Relaxed structures: Fe3Co2Pd5

Biaxial strain was applied to Fe3Co2Pd5 in the (100) plane. Positive strain is tensile. Indices refer to the conventional cell of the ordered crystal (C2/m). On the tetragonal axes of the simpler crystal in which Fe and Co aren't told apart, (100) is of the type {112}. The atoms and the rest of the lattice relaxed, so that the only stress is the imposed one.

Fe3Co2Pd5 (C2/m), -0.8% biaxial strain in the (100) plane, spin-polarized, relaxed in PBE (VASP):
{"group": "C2/m", "cell": {"a": 13.778, "b": 3.763, "c": 5.325, "beta": 101.74}, "sites": [["Co", "4i", 0.2002, 0, 0.5981], ["Fe", "2a", 0, 0, 0], ["Fe", "4i", 0.1022, 0.5, 0.7946], ["Pd", "2c", 0, 0, 0.5], ["Pd", "4i", 0.1003, 0.5, 0.2979], ["Pd", "4i", 0.1999, 0, 0.0999]]}

Fe3Co2Pd5 (C2/m), +0.8% biaxial strain in the (100) plane, spin-polarized, relaxed in PBE (VASP):
{"group": "C2/m", "cell": {"a": 13.613, "b": 3.824, "c": 5.411, "beta": 101.94}, "sites": [["Co", "4i", 0.2003, 0, 0.5977], ["Fe", "2a", 0, 0, 0], ["Fe", "4i", 0.102, 0.5, 0.7938], ["Pd", "2c", 0, 0, 0.5], ["Pd", "4i", 0.1001, 0.5, 0.2976], ["Pd", "4i", 0.1997, 0, 0.0996]]}

Fe3Co2Pd5 (C2/m), +1.6% biaxial strain in the (100) plane, spin-polarized, relaxed in PBE (VASP):
{"group": "C2/m", "cell": {"a": 13.541, "b": 3.854, "c": 5.454, "beta": 102.03}, "sites": [["Co", "4i", 0.2003, 0, 0.5975], ["Fe", "2a", 0, 0, 0], ["Fe", "4i", 0.1019, 0.5, 0.7933], ["Pd", "2c", 0, 0, 0.5], ["Pd", "4i", 0.1, 0.5, 0.2975], ["Pd", "4i", 0.1997, 0, 0.0994]]}

Fe3Co2Pd5 (C2/m), +1.6% biaxial strain in the (100) plane, other dimensions held, spin-polarized, relaxed in PBE (VASP):
{"group": "C2/m", "cell": {"a": 13.7, "b": 3.854, "c": 5.454, "beta": 102.03}, "sites": [["Co", "4i", 0.2003, 0, 0.5975], ["Fe", "2a", 0, 0, 0], ["Fe", "4i", 0.1022, 0.5, 0.7933], ["Pd", "2c", 0, 0, 0.5], ["Pd", "4i", 0.1, 0.5, 0.2975], ["Pd", "4i", 0.1997, 0, 0.0994]]}
